Crystal record: Sn2SiGeO8 (Immm)

This crystal was built from SnGeO4 (Cmmm; itself made from SnO2 by substitution) by replacing 50% of the Ge by Si in an ordered pattern.

The geometry is from PBE (VASP, 520 eV cutoff) under symmetry constraints. Single-point runs followed with the hybrid HSE06@PBE (GPAW) and r2SCAN (VASP). Values from the machine-learned potential MACE-MPA-0 follow a separate relaxation.

Computing times, on virtual CPUs of a shared server
Method | k-points | One run
PBE (VASP) | 6×6×6 | not given
r2SCAN (VASP) | 6×6×6 | not given
HSE06@PBE (GPAW) | 3×3×3 | 1.9 min on 4 CPUs
MACE-MPA-0 | n/a | under 1 s on 1 CPU
One run is the wall time to compute the 12-atom cell from scratch, at fixed geometry with those k-points, plus any analysis of its bands, orbitals and charges, which differs between methods.

Property | Method and value
Band gap (eV) | PBE gives 1.12, HSE06@PBE gives 2.90, r2SCAN gives 1.76
Formation energy (eV/atom) | PBE gives −1.785, MACE-MPA-0 gives −1.965
Volume per atom (Å³) | PBE gives 10.68, MACE-MPA-0 gives 10.65
Bulk modulus (GPa) | PBE gives 203, MACE-MPA-0 gives 204
Harmonic-mean electron mass (m_e) | PBE gives 0.210, r2SCAN gives 0.232
Harmonic-mean hole mass (m_e) | PBE gives 1.42, r2SCAN gives 1.43

In PBE the gap is direct in this ordered cell; the valence edge is mainly O p; the conduction edge is mainly O s, Sn s and Ge s.

At 0 K, PBE finds no imaginary vibration at the zone centre. Its PBE energy of mixing from SnGeO4 and SnSiO4 in the Cmmm structure is +3 meV/atom.

data_Sn2SiGeO8
_symmetry_space_group_name_H-M 'Immm'
_symmetry_Int_Tables_number 71
_cell_length_a 6.068
_cell_length_b 6.433
_cell_length_c 6.566
_cell_angle_alpha 90
_cell_angle_beta 90
_cell_angle_gamma 90
loop_
_atom_site_label
_atom_site_fract_x
_atom_site_fract_y
_atom_site_fract_z
O1 0.236 0 0.1792
O2 0 0.211 0.5
O3 0 0.2849 0
Si1 0 0 0
Ge1 0.5 0 0
Sn1 0.2494 0.5 0

Si has 6 O at 1.83 to 1.85 Å; Sn has 6 O at 2.04 to 2.11 Å; Ge has 6 O at 1.86 to 1.99 Å.